Computed properties of ThPtIn (P-62m)

The starting structure is a calculated one from the Open Quantum Materials Database.

How was it computed?
The geometry is from r2SCAN (our DFT code, 500 eV cutoff) under symmetry constraints. Single-point runs followed with the hybrid HSE06 (our DFT code). Values from PBEsol (our DFT code) and the machine-learned potential PET-OMat-S follow a separate relaxation.

Computing times, on virtual CPUs of a shared AMD EPYC server
Method | k-points | One run
r2SCAN (our DFT code) | 5×5×8 | 82 s on 1 CPU
r2SCAN (VASP) | 5×5×8 | not given
PBEsol (our DFT code) | 5×5×8 | 47 s on 1 CPU
r2SCAN+SOC (our DFT code) | 5×5×8 | 2 min on 2 CPUs
HSE06 (our DFT code) | 5×5×8 | 84 s on 8 CPUs
HSE03 (our DFT code) | 5×5×8 | 66 s on 8 CPUs
PET-OMat-S | n/a | under 1 s on 1 CPU
One run is the wall time to compute the 9-atom cell from scratch, at fixed geometry with those k-points, plus any analysis of its bands, orbitals and charges, which differs between methods.

HSE06 tends to make a metal's bands too wide and its moments too large, so a GGA is often nearer to measurement. The density of states is a broadened average over interpolated bands, and can be 20% or more from the value at the Fermi level itself.

Where are the atoms?
The crystal is hexagonal (P-62m). Its primitive cell in extended XYZ format, in Å:
9
Lattice="7.5936 0 0 -3.7968 6.5762 0 0 0 4.1958" pbc="T T T"
In 5.717 0 2.098
In 0.938 1.625 2.098
In -2.858 4.951 2.098
Pt 0 0 0
Pt 0 4.384 2.098
Pt 3.797 2.192 2.098
Th 3.138 0 0
Th 2.228 3.859 0
Th -1.569 2.717 0

What is known of its stability?
At 0 K, PBEsol finds no imaginary vibration at the zone centre.

What does the calculation predict?
Property | r2SCAN | HSE06 | PBEsol | PET-OMat-S
Formation energy (eV/atom) | −1.086 | n/a | −0.967 | −0.970
Volume per atom (Å³) | 23.28 | n/a | 22.61 | 23.64
Bulk modulus (GPa) | n/a | n/a | 129 | 112
Density of states at E_F (states/eV per atom) | 0.40 | 0.33 | 0.43 | n/a
Shear modulus (GPa) | n/a | n/a | 51 | 49
Debye temperature from elasticity (K) | n/a | n/a | 231 | 228
Highest phonon at Γ (cm⁻¹) | n/a | n/a | 170 | 161

It has no band gap in r2SCAN. It has none in HSE06 or HSE03 either.